Relaxed structures: Mo

Films of Mo with (110) faces were cut to different thicknesses. Each has the bulk's composition, and bare surfaces. The in-plane lattice was held at the bulk's, and all atoms relaxed.

The (110) surface of Mo (Im-3m), 4.4 Å film, relaxed in LDA (VASP):
2
Lattice="2.6978 0 0 -0.8993 2.5435 0 0 0 15.1963" pbc="T T F"
Mo 0.899 1.272 6.605
Mo 0 0 8.592

The (110) surface of Mo (Im-3m), 8.8 Å film, relaxed in LDA (VASP):
4
Lattice="2.6978 0 0 -0.8993 2.5435 0 0 0 19.589" pbc="T T F"
Mo 0.899 1.272 6.573
Mo 0 0 8.687
Mo 0.899 1.272 10.902
Mo 0 0 13.016

The (110) surface of Mo (Im-3m), 13.2 Å film, relaxed in LDA (VASP):
6
Lattice="2.6978 0 0 -0.8993 2.5435 0 0 0 23.9816" pbc="T T F"
Mo 0.899 1.272 6.565
Mo 0 0 8.669
Mo 0.899 1.272 10.885
Mo 0 0 13.097
Mo 0.899 1.272 15.312
Mo 0 0 17.417

The (110) surface of Mo (Im-3m), 17.6 Å film, relaxed in LDA (VASP):
8
Lattice="2.6978 0 0 -0.8993 2.5435 0 0 0 28.3743" pbc="T T F"
Mo 0.899 1.272 6.558
Mo 0 0 8.661
Mo 0.899 1.272 10.876
Mo 0 0 13.083
Mo 0.899 1.272 15.291
Mo 0 0 17.498
Mo 0.899 1.272 19.713
Mo 0 0 21.816
